Relaxed structures: Ni3AgSn2Bi

In Ni3AgSn2Bi, every Sn atom was replaced by In, Sb or Pb. Each began in the structure of Ni3AgSn2Bi, and the atoms and the lattice relaxed within its symmetry.

Ni3AgSn2Bi (Cm), relaxed in PBEsol (VASP):
{"group": "Cm", "cell": {"a": 12.171, "b": 4.166, "c": 5.05, "beta": 106.9}, "sites": [["Ag", "2a", 0.4224, 0, 0.6649], ["Bi", "2a", 0.0658, 0.5, 0.2909], ["Ni", "2a", 0.2126, 0, 0.3368], ["Ni", "2a", 0.2853, 0.5, 0.6864], ["Ni", "2a", 0.4972, 0.5, 0.9733], ["Sn", "2a", 0.1786, 0, 0.8184], ["Sn", "2a", 0.3382, 0.5, 0.2293]]}

Ni3AgIn2Bi (Cm), relaxed in PBEsol (VASP):
{"group": "Cm", "cell": {"a": 12.1, "b": 4.153, "c": 5.163, "beta": 109.96}, "sites": [["Ag", "2a", 0.4259, 0, 0.6584], ["Bi", "2a", 0.064, 0.5, 0.2878], ["In", "2a", 0.1812, 0, 0.8255], ["In", "2a", 0.3383, 0.5, 0.2314], ["Ni", "2a", 0.2095, 0, 0.3452], ["Ni", "2a", 0.2866, 0.5, 0.6819], ["Ni", "2a", 0.4944, 0.5, 0.9698]]}

Ni3AgSb2Bi (Cm), relaxed in PBEsol (VASP):
{"group": "Cm", "cell": {"a": 12.292, "b": 4.104, "c": 5.019, "beta": 101.67}, "sites": [["Ag", "2a", 0.0811, 0.5, 0.3017], ["Bi", "2a", 0.4364, 0, 0.6863], ["Ni", "2a", 0.2245, 0, 0.3351], ["Ni", "2a", 0.2755, 0.5, 0.6769], ["Ni", "2a", 0.4941, 0.5, 0.0057], ["Sb", "2a", 0.165, 0, 0.802], ["Sb", "2a", 0.3234, 0.5, 0.1923]]}

Ni3AgPb2Bi (Cm), relaxed in PBEsol (VASP):
{"group": "Cm", "cell": {"a": 12.291, "b": 4.245, "c": 5.232, "beta": 109.02}, "sites": [["Ag", "2a", 0.4245, 0, 0.6737], ["Bi", "2a", 0.0672, 0.5, 0.2845], ["Ni", "2a", 0.2104, 0, 0.3402], ["Ni", "2a", 0.2874, 0.5, 0.6778], ["Ni", "2a", 0.4957, 0.5, 0.9774], ["Pb", "2a", 0.1719, 0, 0.8102], ["Pb", "2a", 0.3428, 0.5, 0.2363]]}

Ni3AgPb2Bi (Cm), held on the lattice of Ni3AgSn2Bi, relaxed in r2SCAN (VASP):
{"group": "Cm", "cell": {"a": 12.283, "b": 4.194, "c": 5.075, "beta": 106.53}, "sites": [["Ag", "2a", 0.4232, 0, 0.6724], ["Bi", "2a", 0.0672, 0.5, 0.2892], ["Ni", "2a", 0.2101, 0, 0.3382], ["Ni", "2a", 0.2876, 0.5, 0.681], ["Ni", "2a", 0.4967, 0.5, 0.9763], ["Pb", "2a", 0.1739, 0, 0.8124], ["Pb", "2a", 0.3413, 0.5, 0.2304]]}

Ni3AgPb2Bi (Cm), held on the lattice of Ni3AgSn2Bi, relaxed in PBEsol (VASP):
{"group": "Cm", "cell": {"a": 12.17, "b": 4.166, "c": 5.05, "beta": 106.9}, "sites": [["Ag", "2a", 0.4237, 0, 0.6723], ["Bi", "2a", 0.0667, 0.5, 0.2887], ["Ni", "2a", 0.2109, 0, 0.3391], ["Ni", "2a", 0.2873, 0.5, 0.6812], ["Ni", "2a", 0.496, 0.5, 0.9746], ["Pb", "2a", 0.173, 0, 0.8114], ["Pb", "2a", 0.3424, 0.5, 0.2326]]}
